Relaxed structures: In2TaNbO8

Biaxial strain was applied to In2TaNbO8 in the (010) plane. Positive strain is tensile. Indices refer to the conventional cell of the ordered crystal (P2). The atoms and the rest of the lattice relaxed, so that the only stress is the imposed one.

In2TaNbO8 (P2), relaxed in r2SCAN+D3(BJ):
{"group": "P2", "cell": {"a": 4.841, "b": 5.779, "c": 5.149, "beta": 91.17}, "sites": [["In", "1a", 0, 0.8218, 0], ["In", "1b", 0, 0.1811, 0.5], ["Nb", "1d", 0.5, 0.6777, 0.5], ["O", "2e", 0.2399, 0.8807, 0.3492], ["O", "2e", 0.2412, 0.1176, 0.848], ["O", "2e", 0.2843, 0.3971, 0.3116], ["O", "2e", 0.285, 0.6016, 0.8129], ["Ta", "1c", 0.5, 0.3254, 0]]}

In2TaNbO8 (P2), -1.5% biaxial strain in the (010) plane, relaxed in r2SCAN:
{"group": "P2", "cell": {"a": 4.777, "b": 5.892, "c": 5.085, "beta": 91.18}, "sites": [["In", "1a", 0, 0.823, 0], ["In", "1b", 0, 0.1797, 0.5], ["Nb", "1d", 0.5, 0.6763, 0.5], ["O", "2e", 0.241, 0.8804, 0.3498], ["O", "2e", 0.2422, 0.1182, 0.8487], ["O", "2e", 0.2817, 0.3989, 0.313], ["O", "2e", 0.2824, 0.5998, 0.8141], ["Ta", "1c", 0.5, 0.3265, 0]]}

In2TaNbO8 (P2), -1.5% biaxial strain in the (010) plane, relaxed in PBEsol:
{"group": "P2", "cell": {"a": 4.77, "b": 5.894, "c": 5.076, "beta": 91.15}, "sites": [["In", "1a", 0, 0.8231, 0], ["In", "1b", 0, 0.1794, 0.5], ["Nb", "1d", 0.5, 0.6751, 0.5], ["O", "2e", 0.2413, 0.8802, 0.3503], ["O", "2e", 0.2422, 0.1181, 0.849], ["O", "2e", 0.2817, 0.4001, 0.3139], ["O", "2e", 0.2824, 0.599, 0.8145], ["Ta", "1c", 0.5, 0.3276, 0]]}

In2TaNbO8 (P2), -0.75% biaxial strain in the (010) plane, relaxed in r2SCAN:
{"group": "P2", "cell": {"a": 4.814, "b": 5.844, "c": 5.123, "beta": 91.18}, "sites": [["In", "1a", 0, 0.8226, 0], ["In", "1b", 0, 0.1802, 0.5], ["Nb", "1d", 0.5, 0.6768, 0.5], ["O", "2e", 0.2403, 0.88, 0.3497], ["O", "2e", 0.2416, 0.1184, 0.8485], ["O", "2e", 0.2833, 0.3977, 0.3124], ["O", "2e", 0.2841, 0.601, 0.8136], ["Ta", "1c", 0.5, 0.3262, 0]]}

In2TaNbO8 (P2), -0.75% biaxial strain in the (010) plane, relaxed in PBEsol:
{"group": "P2", "cell": {"a": 4.807, "b": 5.845, "c": 5.115, "beta": 91.15}, "sites": [["In", "1a", 0, 0.8228, 0], ["In", "1b", 0, 0.1798, 0.5], ["Nb", "1d", 0.5, 0.6755, 0.5], ["O", "2e", 0.2406, 0.8798, 0.3501], ["O", "2e", 0.2415, 0.1184, 0.8488], ["O", "2e", 0.2835, 0.3987, 0.3133], ["O", "2e", 0.2842, 0.6003, 0.814], ["Ta", "1c", 0.5, 0.3273, 0]]}

In2TaNbO8 (P2), +0.75% biaxial strain in the (010) plane, relaxed in r2SCAN:
{"group": "P2", "cell": {"a": 4.886, "b": 5.753, "c": 5.201, "beta": 91.18}, "sites": [["In", "1a", 0, 0.8223, 0], ["In", "1b", 0, 0.1808, 0.5], ["Nb", "1d", 0.5, 0.6773, 0.5], ["O", "2e", 0.2391, 0.879, 0.3498], ["O", "2e", 0.2403, 0.1193, 0.8485], ["O", "2e", 0.2867, 0.395, 0.3114], ["O", "2e", 0.2874, 0.6035, 0.813], ["Ta", "1c", 0.5, 0.326, 0]]}

In2TaNbO8 (P2), +0.75% biaxial strain in the (010) plane, relaxed in PBEsol:
{"group": "P2", "cell": {"a": 4.879, "b": 5.753, "c": 5.192, "beta": 91.15}, "sites": [["In", "1a", 0, 0.8226, 0], ["In", "1b", 0, 0.1803, 0.5], ["Nb", "1d", 0.5, 0.676, 0.5], ["O", "2e", 0.2393, 0.8786, 0.3501], ["O", "2e", 0.2401, 0.1194, 0.8487], ["O", "2e", 0.2871, 0.3957, 0.3124], ["O", "2e", 0.2878, 0.6032, 0.8134], ["Ta", "1c", 0.5, 0.3271, 0]]}

In2TaNbO8 (P2), +1.5% biaxial strain in the (010) plane, relaxed in r2SCAN:
{"group": "P2", "cell": {"a": 4.923, "b": 5.71, "c": 5.24, "beta": 91.18}, "sites": [["In", "1a", 0, 0.8223, 0], ["In", "1b", 0, 0.181, 0.5], ["Nb", "1d", 0.5, 0.6773, 0.5], ["O", "2e", 0.2386, 0.8784, 0.35], ["O", "2e", 0.2397, 0.1198, 0.8488], ["O", "2e", 0.2883, 0.3935, 0.3111], ["O", "2e", 0.2891, 0.6049, 0.8127], ["Ta", "1c", 0.5, 0.326, 0]]}

In2TaNbO8 (P2), +1.5% biaxial strain in the (010) plane, relaxed in PBEsol:
{"group": "P2", "cell": {"a": 4.916, "b": 5.709, "c": 5.231, "beta": 91.15}, "sites": [["In", "1a", 0, 0.8227, 0], ["In", "1b", 0, 0.1804, 0.5], ["Nb", "1d", 0.5, 0.676, 0.5], ["O", "2e", 0.2387, 0.878, 0.3504], ["O", "2e", 0.2394, 0.1201, 0.849], ["O", "2e", 0.2889, 0.3941, 0.3121], ["O", "2e", 0.2896, 0.6047, 0.8132], ["Ta", "1c", 0.5, 0.3272, 0]]}

In2TaNbO8 (P2), +1.5% biaxial strain in the (010) plane, relaxed in r2SCAN+D3(BJ):
{"group": "P2", "cell": {"a": 4.913, "b": 5.692, "c": 5.227, "beta": 91.17}, "sites": [["In", "1a", 0, 0.8216, 0], ["In", "1b", 0, 0.1816, 0.5], ["Nb", "1d", 0.5, 0.678, 0.5], ["O", "2e", 0.2387, 0.8795, 0.3495], ["O", "2e", 0.2399, 0.1187, 0.8482], ["O", "2e", 0.2876, 0.3943, 0.3108], ["O", "2e", 0.2884, 0.6042, 0.8123], ["Ta", "1c", 0.5, 0.3253, 0]]}

In2TaNbO8 (P2), +1.5% biaxial strain in the (010) plane, other dimensions held, relaxed in r2SCAN:
{"group": "P2", "cell": {"a": 4.923, "b": 5.798, "c": 5.24, "beta": 91.18}, "sites": [["In", "1a", 0, 0.8241, 0], ["In", "1b", 0, 0.1795, 0.5], ["Nb", "1d", 0.5, 0.6757, 0.5], ["O", "2e", 0.2387, 0.8759, 0.351], ["O", "2e", 0.2398, 0.1224, 0.8497], ["O", "2e", 0.2889, 0.3929, 0.3122], ["O", "2e", 0.2898, 0.6054, 0.8139], ["Ta", "1c", 0.5, 0.3276, 0]]}

In2TaNbO8 (P2), +1.5% biaxial strain in the (010) plane, other dimensions held, relaxed in PBEsol:
{"group": "P2", "cell": {"a": 4.916, "b": 5.798, "c": 5.231, "beta": 91.15}, "sites": [["In", "1a", 0, 0.8247, 0], ["In", "1b", 0, 0.1787, 0.5], ["Nb", "1d", 0.5, 0.6741, 0.5], ["O", "2e", 0.2389, 0.8753, 0.3514], ["O", "2e", 0.2395, 0.1228, 0.8501], ["O", "2e", 0.2895, 0.3936, 0.3132], ["O", "2e", 0.2903, 0.6051, 0.8144], ["Ta", "1c", 0.5, 0.3289, 0]]}
